Trigonal Sn3GeS7Se from first principles

This crystal was modelled from Sn4S7Se (P3m1; itself made from SnS2 by substitution) by replacing 25% of the Sn by Ge in an ordered pattern.

We optimised the atoms and lattice with plane-wave PBE+D3(BJ) in GPAW, keeping the symmetry. We then ran the hybrid HSE06 (VASP) on the result. For comparison we relaxed it with the machine-learned potential PET-OMAD-S+D3(BJ).

Computing times, on virtual CPUs of a shared server
Method | k-points | One run
PBE+D3(BJ) (GPAW) | 8×8×1 | 2 min on 2 CPUs
HSE06 (VASP) | 5×5×1 | not given
PET-OMAD-S+D3(BJ) | n/a | under 1 s on 1 CPU
One run is the wall time to compute the 12-atom cell from scratch, at fixed geometry with those k-points, plus any analysis of its bands, orbitals and charges, which differs between methods.

The HSE06 k-mesh misses a band edge, which was reached by a step of 0.13 eV along the PBE+D3(BJ) bands. The formation energy's elemental references include the S8 molecule.

Trigonal, P3m1 (No. 156), with a = 3.626 Å, c = 23.161 Å
S 1b (1/3, 2/3, 0.0562), 1c (2/3, 1/3, 0.1761), 1c (2/3, 1/3, 0.4387), 1b (1/3, 2/3, 0.5674), 1c (2/3, 1/3, 0.6911), 1b (1/3, 2/3, 0.8198), 1c (2/3, 1/3, 0.9408)
Se 1b (1/3, 2/3, 0.3121)
Ge 1a (0, 0, 0.9985)
Sn 1a (0, 0, 0.2407), 1a (0, 0, 0.5031), 1a (0, 0, 0.7555)

Band gap (eV): PBE+D3(BJ) gives 0.19, HSE06 gives 0.86
Formation energy (eV/atom): PBE+D3(BJ) gives −0.458, PET-OMAD-S+D3(BJ) gives −0.500
Volume per atom (Å³): PBE+D3(BJ) gives 21.98, PET-OMAD-S+D3(BJ) gives 20.57
Bulk modulus (GPa): PET-OMAD-S+D3(BJ) gives 46

mBJ in the program VASP has no result, as it failed a test of convergence.

At 0 K, PET-OMAD-S+D3(BJ) finds no imaginary vibration in a supercell of 48 atoms. Its PBE+D3(BJ) energy of mixing from Sn4S7Se and Ge4S7Se in the P3m1 structure is +23 meV/atom.